Relaxed structures: Pb4Sn2S4TeSe

In Pb4Sn2S4TeSe, every Pb atom was replaced by Ge, Cd or Hg. Each began in the structure of Pb4Sn2S4TeSe, and the atoms and the lattice relaxed within its symmetry.

Pb4Sn2S4TeSe (Amm2), unstable to distortion according to a learned potential, relaxed in PBE:
{"group": "Amm2", "cell": {"a": 6.024, "b": 6.031, "c": 19.568}, "sites": [["Pb", "2a", 0, 0, 0.0277], ["Pb", "2a", 0, 0, 0.3356], ["Pb", "2b", 0.5, 0, 0.5234], ["Pb", "2b", 0.5, 0, 0.821], ["S", "2a", 0, 0, 0.173], ["S", "2a", 0, 0, 0.8121], ["S", "2b", 0.5, 0, 0.3126], ["S", "2b", 0.5, 0, 0.6681], ["Se", "2a", 0, 0, 0.4898], ["Sn", "2a", 0, 0, 0.6781], ["Sn", "2b", 0.5, 0, 0.1789], ["Te", "2b", 0.5, 0, 0.9798]]}

Cd4Sn2S4TeSe (Amm2), held on the lattice of Pb4Sn2S4TeSe, relaxed in PBE:
{"group": "Amm2", "cell": {"a": 6.038, "b": 6.043, "c": 19.477}, "sites": [["Cd", "2a", 0, 0, 0.0267], ["Cd", "2a", 0, 0, 0.3475], ["Cd", "2b", 0.5, 0, 0.5274], ["Cd", "2b", 0.5, 0, 0.8292], ["S", "2a", 0, 0, 0.1605], ["S", "2a", 0, 0, 0.8109], ["S", "2b", 0.5, 0, 0.3113], ["S", "2b", 0.5, 0, 0.6647], ["Se", "2a", 0, 0, 0.4867], ["Sn", "2a", 0, 0, 0.6767], ["Sn", "2b", 0.5, 0, 0.1773], ["Te", "2b", 0.5, 0, 0.9811]]}
